Relaxed structures: Ta3Nb2W5

Films of Ta3Nb2W5 with (110) faces were cut to different thicknesses. Each has the bulk's composition, and bare surfaces. Indices refer to the conventional cell of the ordered crystal (P2/m). The in-plane lattice was held at the bulk's, and all atoms relaxed.

Ta3Nb2W5 (P2/m), relaxed in PBEsol:
{"group": "P2/m", "cell": {"a": 2.777, "b": 4.523, "c": 13.137, "beta": 93.73}, "sites": [["Nb", "2m", 0.1974, 0, 0.5997], ["Ta", "1a", 0, 0, 0], ["Ta", "2m", 0.403, 0, 0.2003], ["W", "1h", 0.5, 0.5, 0.5], ["W", "2n", 0.0967, 0.5, 0.3002], ["W", "2n", 0.2997, 0.5, 0.8999]]}

The (110) surface of Ta3Nb2W5 (P2/m), 4.7 Å film, relaxed in r2SCAN:
20
Lattice="13.2323 -0.0003 0 -0.1743 5.3308 0 0 0 17.2745" pbc="T T F"
Ta 2.443 4.472 6.579
W 9.259 1.596 6.879
Nb 8.068 4.067 7.126
W 1.343 1.404 7.176
Ta -0.008 3.803 7.43
W 6.817 1.146 7.594
Nb 5.384 3.53 7.788
W 12.069 0.843 7.97
W 4.121 0.576 8.263
Ta 10.67 3.224 8.462
Ta 2.736 3.06 8.813
W 9.46 0.377 9.012
W 1.511 0.11 9.304
Nb 8.022 2.754 9.487
W 6.59 5.138 9.68
Ta 0.182 2.481 9.844
Nb 5.338 2.216 10.148
W 12.063 4.88 10.099
W 4.147 4.688 10.396
Ta 10.964 1.811 10.696

The (110) surface of Ta3Nb2W5 (P2/m), 4.7 Å film, relaxed in PBEsol:
20
Lattice="13.1374 -0.0094 0 -0.1767 5.3048 0 0 0 17.2745" pbc="T T F"
Ta 2.436 4.441 6.599
W 9.186 1.581 6.879
Nb 8.008 4.046 7.136
W 1.348 1.397 7.183
Ta -0.001 3.785 7.442
W 6.762 1.147 7.6
Nb 5.344 3.515 7.802
W 11.981 0.844 7.971
W 4.091 0.579 8.264
Ta 10.588 3.207 8.448
Ta 2.718 3.036 8.826
W 9.392 0.36 9.011
W 1.502 0.095 9.303
Nb 7.962 2.729 9.473
W 6.544 5.097 9.675
Ta 0.169 2.468 9.833
Nb 5.298 2.198 10.138
W 11.958 4.846 10.091
W 4.12 4.663 10.395
Ta 10.869 1.802 10.676

The (110) surface of Ta3Nb2W5 (P2/m), 7.1 Å film, relaxed in r2SCAN:
30
Lattice="13.2323 -0.0003 0 -0.1743 5.3308 0 0 0 19.6399" pbc="T T F"
Ta 2.522 4.534 6.613
W 9.242 1.608 6.826
W 1.318 1.412 7.148
Nb 7.928 4.134 7.051
Ta 0.017 3.854 7.404
W 6.769 1.105 7.518
Nb 5.327 3.52 7.772
W 12.014 0.882 7.955
W 4.134 0.599 8.33
Ta 10.645 3.298 8.351
Ta 2.75 3.008 8.81
W 9.442 0.35 8.956
W 1.548 0.041 9.355
Nb 8.068 2.733 9.393
Ta 0.174 2.412 9.82
W 6.703 5.078 9.82
Nb 5.512 2.092 10.246
W 12.033 4.783 10.285
W 4.139 4.475 10.684
Ta 10.831 1.817 10.83
Ta 2.935 1.527 11.289
W 9.446 4.226 11.31
W 1.566 3.942 11.685
Nb 8.253 1.305 11.868
W 6.811 3.719 12.122
Ta 0.331 0.971 12.235
W 12.262 3.413 12.491
Nb 5.652 0.691 12.589
W 4.338 3.217 12.814
Ta 11.058 0.29 13.027

The (110) surface of Ta3Nb2W5 (P2/m), 7.1 Å film, relaxed in PBEsol:
30
Lattice="13.1374 -0.0094 0 -0.1767 5.3048 0 0 0 19.6399" pbc="T T F"
Ta 2.506 4.507 6.645
W 9.153 1.608 6.832
Nb 7.867 4.097 7.07
W 1.315 1.407 7.164
Ta 0.015 3.831 7.414
W 6.705 1.098 7.532
Nb 5.288 3.495 7.792
W 11.937 0.865 7.957
Ta 10.567 3.266 8.348
W 4.105 0.596 8.35
Ta 2.728 2.991 8.833
W 9.374 0.338 8.954
W 1.536 0.04 9.364
Nb 8.007 2.71 9.395
Ta 0.171 2.4 9.82
W 6.651 5.048 9.82
Nb 5.473 2.082 10.245
W 11.943 4.752 10.275
W 4.106 4.454 10.686
Ta 10.752 1.8 10.807
Ta 2.913 1.525 11.292
W 9.374 4.195 11.29
W 1.543 3.927 11.683
Nb 8.192 1.296 11.848
W 6.775 3.694 12.108
Ta 0.328 0.97 12.225
W 12.165 3.385 12.476
Nb 5.612 0.694 12.569
W 4.326 3.183 12.808
Ta 10.973 0.285 12.995

The (110) surface of Ta3Nb2W5 (P2/m), 9.5 Å film, relaxed in r2SCAN:
40
Lattice="13.2323 -0.0003 0 -0.1743 5.3308 0 0 0 22.0052" pbc="T T F"
Ta 2.515 4.545 6.628
W 9.205 1.594 6.79
Nb 7.921 4.112 7.02
W 1.31 1.423 7.158
Ta 0.017 3.878 7.414
W 6.749 1.096 7.545
Nb 5.321 3.513 7.782
W 12.014 0.87 7.968
Ta 10.638 3.271 8.326
W 4.128 0.568 8.378
Ta 2.746 3.011 8.828
W 9.441 0.326 8.912
W 1.526 0.026 9.345
Nb 8.061 2.709 9.372
Ta 0.146 2.426 9.807
W 6.698 5.056 9.795
Nb 5.495 2.11 10.249
W 12.016 4.784 10.285
W 4.133 4.488 10.715
Ta 10.826 1.838 10.787
Ta 2.929 1.527 11.218
W 9.447 4.208 11.29
W 1.564 3.912 11.72
Nb 8.26 1.255 11.756
Ta 0.376 0.94 12.199
W 6.882 3.64 12.21
Nb 5.694 0.656 12.633
W 12.228 3.34 12.66
W 4.313 3.04 13.093
Ta 11.009 0.354 13.177
W 9.627 2.797 13.628
Ta 3.116 0.094 13.679
W 1.741 2.495 14.038
Nb 8.259 5.183 14.223
W 7.005 2.269 14.46
Ta 0.331 4.819 14.591
W 12.444 1.942 14.848
Nb 5.659 4.584 14.985
W 4.55 1.771 15.215
Ta 11.065 4.151 15.377

The (110) surface of Ta3Nb2W5 (P2/m), 9.5 Å film, relaxed in PBEsol:
40
Lattice="13.1374 -0.0094 0 -0.1767 5.3048 0 0 0 22.0052" pbc="T T F"
Ta 2.502 4.511 6.657
W 9.125 1.597 6.806
Nb 7.862 4.074 7.052
W 1.308 1.413 7.173
Ta 0.016 3.854 7.434
W 6.691 1.091 7.564
Nb 5.281 3.489 7.813
W 11.935 0.859 7.977
Ta 10.563 3.248 8.341
W 4.1 0.569 8.398
W 9.373 0.316 8.921
Ta 2.725 2.991 8.851
W 1.52 0.021 9.358
Nb 7.999 2.685 9.383
Ta 0.146 2.411 9.811
W 6.646 5.024 9.803
Nb 5.455 2.093 10.257
W 11.929 4.75 10.286
W 4.102 4.461 10.724
Ta 10.746 1.82 10.781
Ta 2.908 1.519 11.225
W 9.375 4.183 11.282
Nb 8.199 1.246 11.748
W 1.548 3.894 11.72
Ta 0.37 0.938 12.194
W 6.83 3.62 12.202
Nb 5.655 0.654 12.622
W 12.134 3.319 12.648
W 4.281 3.024 13.084
Ta 10.928 0.349 13.154
W 9.554 2.77 13.607
Ta 3.091 0.091 13.665
W 1.718 2.481 14.028
Nb 8.195 5.155 14.193
W 6.963 2.248 14.441
Ta 0.323 4.799 14.571
W 12.346 1.926 14.832
Nb 5.615 4.57 14.953
W 4.528 1.742 15.199
Ta 10.975 4.133 15.348
